Relaxed structures: C7H6FN3O4S2

Biaxial strain was applied to C7H6FN3O4S2 in the (001) plane. Positive strain is tensile. The atoms and the rest of the lattice relaxed, so that the only stress is the imposed one.

C7H6FN3O4S2 (P1), relaxed in HSE06+D3 (VASP):
23
Lattice="0.9532 -4.7674 0.0226 6.1835 0.0154 0.0224 1.9398 -0.7489 8.6384" pbc="T T T"
F 2.816 -3.422 0.356
O 4.378 -0.829 1.181
S 6.494 -4.787 1.292
O 6.358 -3.383 1.481
H 6.672 -1.567 2.398
N 6.449 -0.577 2.464
H 1.995 -4.76 2.742
H 4.687 -2.708 3.13
N 3.002 -3.427 4.03
C 3.998 -2.602 3.96
O 6.89 -2.679 4.521
H 5.156 -1.123 4.683
N 4.285 -1.625 4.829
S 1.842 -3.284 5.127
O 7.799 -4.543 5.753
C 3.604 -1.427 6.012
C 2.473 -2.188 6.311
H 5.911 -4.689 6.765
C 5.008 -5.25 6.954
C 7.967 -1.984 7.522
H 7.085 -2.565 7.756
C 4.306 -5.074 8.118
C 2.204 -1.04 8.397

C7H6FN3O4S2 (P1), -1.2% biaxial strain in the (001) plane, relaxed in HSE06+D3 (VASP):
23
Lattice="0.9501 -4.7049 0.0277 6.1406 0.0105 0.0066 1.9048 -0.7549 8.6899" pbc="T T T"
F 2.804 -3.366 0.372
O 4.327 -0.846 1.156
S 6.439 -4.74 1.276
O 6.298 -3.336 1.461
H 6.62 -1.575 2.38
N 6.395 -0.585 2.447
H 1.979 -4.697 2.743
H 4.657 -2.654 3.16
C 3.971 -2.561 3.993
N 2.981 -3.394 4.056
O 6.824 -2.664 4.527
H 5.122 -1.088 4.736
N 4.252 -1.592 4.872
S 1.817 -3.265 5.15
O 7.73 -4.534 5.746
C 3.569 -1.413 6.056
C 2.44 -2.18 6.349
H 5.867 -4.614 6.832
C 4.966 -5.181 7.015
C 7.891 -1.993 7.544
H 7.01 -2.578 7.772
C 4.263 -5.018 8.18
C 2.165 -1.05 8.445

C7H6FN3O4S2 (P1), +1.2% biaxial strain in the (001) plane, relaxed in rVV10 (our DFT code):
23
Lattice="0.9591 -4.8211 -0.018 6.2546 0.0225 0.0413 1.9875 -0.6761 8.5657" pbc="T T T"
F 2.843 -3.448 0.312
O 4.388 -0.785 1.213
S 6.545 -4.789 1.282
O 6.423 -3.346 1.459
H 6.736 -1.532 2.445
N 6.491 -0.538 2.554
H 2.006 -4.784 2.721
H 4.756 -2.705 3.028
N 3.061 -3.443 3.927
C 4.064 -2.602 3.864
O 6.963 -2.691 4.485
H 5.225 -1.093 4.57
N 4.355 -1.61 4.741
S 1.89 -3.296 5.077
O 7.943 -4.579 5.746
C 3.675 -1.399 5.938
C 2.534 -2.163 6.26
H 6.003 -4.694 6.637
C 5.089 -5.251 6.833
C 8.089 -1.928 7.491
H 7.196 -2.504 7.728
C 4.378 -5.054 8.002
C 2.259 -0.964 8.332

C7H6FN3O4S2 (P1), +1.2% biaxial strain in the (001) plane, relaxed in r2SCAN+D3(BJ) (our DFT code):
23
Lattice="0.9731 -4.7947 -0.0082 6.2446 0.0022 0.0379 1.9822 -0.6966 8.5403" pbc="T T T"
F 2.831 -3.443 0.321
O 4.406 -0.821 1.196
S 6.558 -4.804 1.275
O 6.434 -3.38 1.449
H 6.719 -1.553 2.425
N 6.481 -0.567 2.514
H 2.005 -4.769 2.705
H 4.759 -2.699 3.051
N 3.063 -3.418 3.934
C 4.065 -2.594 3.877
O 6.982 -2.705 4.467
H 5.222 -1.108 4.595
N 4.355 -1.617 4.751
S 1.901 -3.284 5.056
O 7.942 -4.572 5.706
C 3.666 -1.408 5.93
C 2.534 -2.172 6.237
H 5.986 -4.679 6.64
C 5.083 -5.24 6.833
C 8.079 -1.964 7.456
H 7.193 -2.541 7.688
C 4.372 -5.052 7.995
C 2.25 -0.993 8.307

C7H6FN3O4S2 (P1), +2.4% biaxial strain in the (001) plane, relaxed in HSE06+D3 (VASP):
23
Lattice="0.9849 -4.8762 -0.0195 6.3644 0.0112 0.0946 2.0955 -0.6709 8.4865" pbc="T T T"
F 2.912 -3.547 0.289
S 6.735 -4.844 1.329
O 4.578 -0.766 1.278
O 6.618 -3.436 1.508
H 6.889 -1.519 2.472
N 6.659 -0.531 2.544
H 2.058 -4.819 2.706
H 4.819 -2.816 3.036
N 3.097 -3.446 3.934
C 4.13 -2.669 3.86
O 7.175 -2.67 4.52
H 5.338 -1.216 4.547
N 4.458 -1.691 4.715
S 1.953 -3.267 5.047
O 8.099 -4.515 5.776
C 3.772 -1.434 5.885
C 2.612 -2.146 6.194
H 6.159 -4.826 6.566
C 5.235 -5.355 6.762
C 8.291 -1.895 7.47
H 7.391 -2.446 7.711
C 4.533 -5.128 7.918
C 2.377 -0.944 8.253

C7H6FN3O4S2 (P1), +2.4% biaxial strain in the (001) plane, relaxed in rVV10 (our DFT code):
23
Lattice="0.9705 -4.8783 -0.0385 6.3291 0.0231 0.0936 2.0816 -0.6347 8.4842" pbc="T T T"
F 2.881 -3.476 0.244
S 6.672 -4.824 1.334
O 4.491 -0.747 1.293
O 6.572 -3.38 1.515
H 6.85 -1.525 2.505
N 6.6 -0.534 2.628
H 2.052 -4.839 2.731
H 4.783 -2.746 2.952
C 4.103 -2.628 3.797
N 3.1 -3.465 3.889
H 5.268 -1.097 4.44
O 7.079 -2.721 4.547
N 4.412 -1.623 4.652
S 1.953 -3.306 5.064
O 8.113 -4.579 5.811
C 3.75 -1.387 5.854
C 2.619 -2.148 6.209
H 6.093 -4.716 6.478
C 5.186 -5.277 6.7
C 8.272 -1.897 7.501
H 7.386 -2.473 7.764
C 4.497 -5.062 7.88
C 2.38 -0.918 8.267

C7H6FN3O4S2 (P1), +2.4% biaxial strain in the (001) plane, relaxed in r2SCAN+D3(BJ) (our DFT code):
23
Lattice="0.9848 -4.8515 -0.0242 6.3187 0.0022 0.0629 2.0394 -0.6706 8.4726" pbc="T T T"
F 2.862 -3.507 0.297
O 4.49 -0.802 1.233
S 6.656 -4.843 1.287
O 6.536 -3.42 1.46
H 6.808 -1.537 2.454
N 6.57 -0.55 2.542
H 2.033 -4.81 2.689
H 4.815 -2.749 3.011
C 4.119 -2.627 3.833
N 3.102 -3.433 3.891
O 7.096 -2.707 4.456
H 5.291 -1.148 4.538
N 4.421 -1.648 4.702
S 1.944 -3.285 5.016
O 8.063 -4.568 5.701
C 3.728 -1.414 5.874
C 2.583 -2.16 6.182
H 6.076 -4.748 6.555
C 5.166 -5.298 6.75
C 8.204 -1.935 7.423
H 7.312 -2.501 7.659
C 4.454 -5.092 7.909
C 2.312 -0.961 8.242

C7H6FN3O4S2 (P1), +2.4% biaxial strain in the (001) plane, other dimensions held, relaxed in HSE06+D3 (VASP):
23
Lattice="0.9848 -4.8763 0.0128 6.3649 0.0109 0.0285 2.0042 -0.7468 8.6211" pbc="T T T"
F 2.94 -3.601 0.361
O 4.565 -0.784 1.159
S 6.718 -4.86 1.266
O 6.599 -3.453 1.447
H 6.833 -1.542 2.408
N 6.624 -0.549 2.457
H 2.019 -4.843 2.734
H 4.8 -2.852 3.159
N 3.052 -3.47 4.019
C 4.096 -2.706 3.973
O 7.142 -2.633 4.479
H 5.32 -1.289 4.713
N 4.423 -1.744 4.847
S 1.88 -3.274 5.1
O 7.969 -4.523 5.741
C 3.719 -1.494 6.009
C 2.537 -2.187 6.282
H 6.12 -4.928 6.777
C 5.185 -5.446 6.948
C 8.2 -1.945 7.485
H 7.285 -2.482 7.7
C 4.467 -5.228 8.097
C 2.29 -1.023 8.364

C7H6FN3O4S2 (P1), +2.4% biaxial strain in the (001) plane, other dimensions held, relaxed in rVV10 (our DFT code):
23
Lattice="0.9705 -4.8783 -0.0012 6.3296 0.0224 0.0226 1.9838 -0.7206 8.6393" pbc="T T T"
F 2.922 -3.575 0.361
O 4.461 -0.768 1.162
S 6.634 -4.836 1.262
O 6.526 -3.392 1.437
H 6.783 -1.533 2.428
N 6.549 -0.536 2.525
H 1.998 -4.845 2.745
H 4.787 -2.779 3.103
C 4.085 -2.664 3.931
N 3.051 -3.467 3.967
O 7.047 -2.649 4.48
H 5.291 -1.208 4.679
N 4.402 -1.698 4.828
S 1.868 -3.298 5.103
O 7.951 -4.582 5.736
C 3.706 -1.47 6.013
C 2.53 -2.191 6.304
H 6.089 -4.878 6.764
C 5.156 -5.411 6.946
C 8.151 -1.942 7.508
H 7.234 -2.488 7.728
C 4.435 -5.199 8.107
C 2.27 -1.009 8.392

C7H6FN3O4S2 (P1), +2.4% biaxial strain in the (001) plane, other dimensions held, relaxed in r2SCAN+D3(BJ) (our DFT code):
23
Lattice="0.9846 -4.8516 0.0046 6.3196 0.0019 0.0106 1.9668 -0.736 8.6017" pbc="T T T"
F 2.893 -3.569 0.369
O 4.475 -0.811 1.131
S 6.638 -4.853 1.236
O 6.52 -3.429 1.409
H 6.759 -1.552 2.398
N 6.533 -0.562 2.471
H 1.994 -4.827 2.714
H 4.803 -2.774 3.128
C 4.094 -2.656 3.94
N 3.064 -3.446 3.969
O 7.07 -2.671 4.432
H 5.285 -1.215 4.7
N 4.4 -1.696 4.831
S 1.883 -3.287 5.069
O 7.954 -4.573 5.68
C 3.689 -1.47 5.996
C 2.52 -2.193 6.267
H 6.062 -4.853 6.763
C 5.136 -5.388 6.932
C 8.126 -1.974 7.449
H 7.217 -2.525 7.658
C 4.408 -5.187 8.082
C 2.24 -1.031 8.349
